Relaxed structures: In4P3Sb

One point defect at a time was put into In4P3Sb: P vacancy (site 1 of 3); Sb-on-P antisite (site 1 of 3); In vacancy (site 1 of 4). The perfect cell has 32 atoms. Its lattice was held, and the atoms relaxed.

In4P3Sb (P1), relaxed in r2SCAN:
32
Lattice="-7.113 -6.4341 0 -5.8157 2.1447 -7.3176 1.2972 -8.5788 -7.3176" pbc="T T T"
In -4.578 -6.434 -14.505
P -10.99 -10.724 -13.277
In -8.453 -10.723 -12.804
P -7.792 -8.579 -11.487
In -5.254 -8.578 -11.148
In -5.254 -4.289 -11.148
Sb -4.497 -10.724 -9.596
Sb -4.497 -6.434 -9.596
Sb -4.497 -2.145 -9.596
In -8.851 -8.579 -9.112
In -1.739 -6.434 -9.112
In -8.851 -4.289 -9.112
P -8.379 -10.724 -7.711
P -1.266 -8.579 -7.711
P -8.379 -6.435 -7.711
P -8.379 -2.145 -7.711
In -5.876 -10.723 -7.188
In -5.876 -6.434 -7.188
In -5.876 -2.145 -7.188
P -5.174 -8.579 -5.959
P -5.174 -4.29 -5.959
P -5.174 0 -5.959
In -2.637 -8.578 -5.486
In -9.75 -6.434 -5.487
In -2.637 -4.289 -5.486
P -1.976 -6.434 -4.169
P -9.089 -4.29 -4.169
P -1.976 -2.145 -4.169
In -6.551 -8.578 -3.83
In -6.551 -4.289 -3.83
Sb -5.794 -6.434 -2.279
In -3.036 -2.145 -1.795

In4P3Sb (P1), relaxed in PBEsol:
32
Lattice="-7.0789 -6.3976 -0.001 -5.7889 2.1325 -7.2852 1.29 -8.5301 -7.2842" pbc="T T T"
In -4.564 -6.398 -14.439
P -10.937 -10.663 -13.219
In -8.414 -10.662 -12.746
P -7.757 -8.53 -11.435
In -5.234 -8.529 -11.105
In -5.234 -4.264 -11.105
Sb -4.473 -10.663 -9.549
Sb -4.473 -6.397 -9.549
Sb -4.473 -2.132 -9.549
In -8.803 -8.53 -9.071
In -1.724 -6.397 -9.07
In -8.803 -4.265 -9.071
P -8.344 -10.663 -7.676
P -1.265 -8.531 -7.675
P -8.344 -6.398 -7.676
P -8.344 -2.133 -7.676
In -5.854 -10.663 -7.154
In -5.854 -6.398 -7.154
In -5.854 -2.133 -7.154
P -5.148 -8.531 -5.934
P -5.148 -4.266 -5.934
P -5.148 -0.001 -5.934
In -2.625 -8.529 -5.461
In -9.704 -6.397 -5.462
In -2.625 -4.264 -5.461
P -1.969 -6.398 -4.15
P -9.047 -4.265 -4.151
P -1.969 -2.133 -4.15
In -6.524 -8.529 -3.821
In -6.524 -4.264 -3.821
Sb -5.763 -6.397 -2.265
In -3.014 -2.132 -1.786

A neutral P vacancy (site 1 of 3) in In4P3Sb (P1), 32-atom cell, spin-polarized, relaxed in r2SCAN:
31
Lattice="-7.113 -6.4341 0 -5.8157 2.1447 -7.3176 1.2972 -8.5788 -7.3176" pbc="T T T"
In -4.524 -6.479 -14.537
P -10.992 -10.723 -13.322
In -8.683 -10.73 -12.324
P -7.737 -8.557 -11.419
In -5.146 -8.644 -11.15
In -5.297 -4.249 -11.201
Sb -4.296 -10.776 -9.563
Sb -4.535 -6.415 -9.631
Sb -4.537 -2.144 -9.588
In -8.881 -8.57 -9.053
In -1.775 -6.45 -9.081
In -8.623 -4.179 -9.003
P -8.36 -10.73 -7.718
P -1.222 -8.564 -7.696
P -8.379 -6.445 -7.688
In -6.465 -2.159 -7.526
In -5.832 -10.686 -7.248
In -5.871 -6.404 -7.166
P -5.289 -4.154 -6.079
P -5.289 -0.143 -6.086
P -5.128 -8.565 -5.984
In -2.604 -8.565 -5.492
In -9.85 -6.505 -5.536
In -2.706 -4.223 -5.535
P -2.014 -6.387 -4.205
P -1.933 -2.133 -4.171
P -9.083 -4.364 -4.145
In -6.485 -8.555 -3.847
In -6.499 -4.286 -3.842
Sb -5.629 -6.406 -2.267
In -2.76 -2.268 -1.668

A neutral P vacancy (site 1 of 3) in In4P3Sb (P1), 32-atom cell, spin-polarized, relaxed in PBEsol:
31
Lattice="-7.0789 -6.3976 -0.001 -5.7889 2.1325 -7.2852 1.29 -8.5301 -7.2842" pbc="T T T"
In -4.506 -6.444 -14.478
P -10.937 -10.663 -13.272
In -8.623 -10.669 -12.296
P -7.697 -8.504 -11.365
In -5.274 -4.216 -11.164
In -5.119 -8.592 -11.105
Sb -4.519 -6.371 -9.585
Sb -4.262 -10.717 -9.519
Sb -4.525 -2.135 -9.526
In -8.838 -8.522 -9.015
In -1.77 -6.415 -9.044
In -8.565 -4.124 -8.95
P -8.325 -10.672 -7.683
P -1.222 -8.525 -7.663
P -8.349 -6.396 -7.659
In -6.461 -2.148 -7.48
In -5.807 -10.625 -7.222
In -5.853 -6.365 -7.129
P -5.271 -4.12 -6.056
P -5.267 -0.152 -6.069
P -5.102 -8.516 -5.958
In -2.588 -8.515 -5.463
In -9.806 -6.471 -5.51
In -2.7 -4.196 -5.512
P -2.011 -6.343 -4.183
P -9.039 -4.345 -4.127
P -1.929 -2.125 -4.143
In -6.458 -8.514 -3.834
In -6.471 -4.267 -3.824
Sb -5.582 -6.376 -2.257
In -2.735 -2.282 -1.644

A neutral Sb-on-P antisite (site 1 of 3) in In4P3Sb (P1), 32-atom cell, relaxed in r2SCAN:
32
Lattice="-7.113 -6.4341 0 -5.8157 2.1447 -7.3176 1.2972 -8.5788 -7.3176" pbc="T T T"
In -4.574 -6.433 -14.501
P -11.043 -10.727 -13.24
In -8.554 -10.721 -12.642
P -7.806 -8.552 -11.458
In -5.275 -8.57 -11.166
In -5.291 -4.305 -11.112
Sb -4.523 -10.693 -9.603
Sb -4.482 -6.447 -9.597
Sb -4.458 -2.145 -9.621
In -8.899 -4.451 -9.22
In -8.831 -8.592 -9.092
In -1.73 -6.42 -9.079
P -8.372 -10.724 -7.698
P -1.26 -8.55 -7.712
P -8.37 -6.466 -7.711
Sb -8.396 -2.145 -7.721
In -5.872 -10.728 -7.176
In -5.867 -6.436 -7.202
In -5.695 -2.138 -7.151
P -5.188 -8.58 -5.962
P -5.14 -4.319 -5.944
P -5.131 0.033 -5.934
In -2.657 -8.604 -5.521
In -9.721 -6.385 -5.493
In -2.626 -4.314 -5.482
P -1.984 -6.48 -4.215
P -1.982 -2.126 -4.241
P -9.074 -4.288 -4.112
In -6.578 -8.589 -3.84
In -6.53 -4.27 -3.828
Sb -5.838 -6.451 -2.296
In -3.06 -1.986 -1.914

A neutral Sb-on-P antisite (site 1 of 3) in In4P3Sb (P1), 32-atom cell, relaxed in PBEsol:
32
Lattice="-7.0789 -6.3976 -0.001 -5.7889 2.1325 -7.2852 1.29 -8.5301 -7.2842" pbc="T T T"
In -4.558 -6.397 -14.432
P -10.991 -10.666 -13.18
In -8.517 -10.661 -12.58
P -7.772 -8.503 -11.406
In -5.255 -8.523 -11.124
In -5.273 -4.282 -11.065
Sb -4.497 -10.63 -9.553
Sb -4.455 -6.414 -9.552
Sb -4.434 -2.133 -9.577
In -8.854 -4.428 -9.181
In -8.782 -8.543 -9.05
In -1.714 -6.384 -9.036
P -8.335 -10.664 -7.663
P -1.257 -8.503 -7.674
P -8.335 -6.428 -7.675
Sb -8.364 -2.132 -7.685
In -5.845 -6.399 -7.171
In -5.849 -10.667 -7.14
In -5.673 -2.126 -7.121
P -5.164 -8.53 -5.936
P -5.115 -4.295 -5.921
P -5.104 0.032 -5.909
In -2.647 -8.557 -5.497
In -9.674 -6.346 -5.468
In -2.614 -4.29 -5.458
P -1.978 -6.444 -4.198
P -1.974 -2.115 -4.225
P -9.029 -4.263 -4.093
In -6.551 -8.539 -3.829
In -6.5 -4.243 -3.818
Sb -5.809 -6.413 -2.282
In -3.038 -1.971 -1.91

A neutral In vacancy (site 1 of 4) in In4P3Sb (P1), 32-atom cell, spin-polarized, relaxed in r2SCAN:
31
Lattice="-7.113 -6.4341 0 -5.8157 2.1447 -7.3176 1.2972 -8.5788 -7.3176" pbc="T T T"
In -4.506 -6.431 -14.608
P -10.914 -10.711 -13.344
In -8.376 -10.708 -12.841
P -7.797 -8.553 -11.516
In -5.254 -8.466 -11.158
In -5.152 -3.64 -11.19
Sb -4.513 -6.105 -9.758
Sb -4.439 -10.741 -9.718
In -9.054 -8.593 -9.177
In -1.765 -6.402 -9.153
In -8.818 -4.313 -9.2
P -8.344 -10.71 -7.762
P -1.218 -8.566 -7.794
P -8.366 -6.451 -7.787
P -8.248 -2.152 -7.759
Sb -5.649 -2.147 -7.522
In -5.793 -10.707 -7.304
In -5.845 -6.452 -7.305
P -5.107 -8.574 -6.017
P -5.199 -4.235 -6.037
P -5.168 -0.071 -6.012
In -2.562 -8.552 -5.556
In -9.674 -6.48 -5.541
In -2.628 -4.277 -5.547
P -1.891 -6.386 -4.232
P -9.087 -4.314 -4.213
P -1.858 -2.186 -4.219
In -6.421 -9.223 -3.859
In -6.55 -4.422 -3.859
Sb -5.767 -6.752 -2.431
In -2.961 -2.138 -1.878

A neutral In vacancy (site 1 of 4) in In4P3Sb (P1), 32-atom cell, spin-polarized, relaxed in PBEsol:
31
Lattice="-7.0789 -6.3976 -0.001 -5.7889 2.1325 -7.2852 1.29 -8.5301 -7.2842" pbc="T T T"
In -4.488 -6.393 -14.534
P -10.871 -10.642 -13.279
In -8.34 -10.648 -12.795
P -7.781 -8.505 -11.46
In -5.24 -8.43 -11.12
In -5.109 -3.62 -11.113
Sb -4.418 -10.682 -9.67
Sb -4.496 -6.083 -9.717
In -8.771 -4.274 -9.161
In -9.025 -8.54 -9.143
In -1.756 -6.371 -9.112
P -1.215 -8.519 -7.757
P -8.348 -6.416 -7.76
P -8.326 -10.641 -7.735
P -8.201 -2.14 -7.728
Sb -5.592 -2.137 -7.528
In -5.78 -10.637 -7.267
In -5.831 -6.424 -7.273
P -5.088 -8.523 -5.974
P -5.17 -4.218 -6.023
P -5.14 -0.074 -5.992
In -2.548 -8.498 -5.53
In -9.631 -6.448 -5.512
In -2.618 -4.255 -5.515
P -1.863 -6.348 -4.207
P -9.051 -4.289 -4.198
P -1.833 -2.178 -4.195
In -6.525 -4.392 -3.859
In -6.371 -9.17 -3.807
Sb -5.739 -6.701 -2.419
In -2.938 -2.131 -1.869
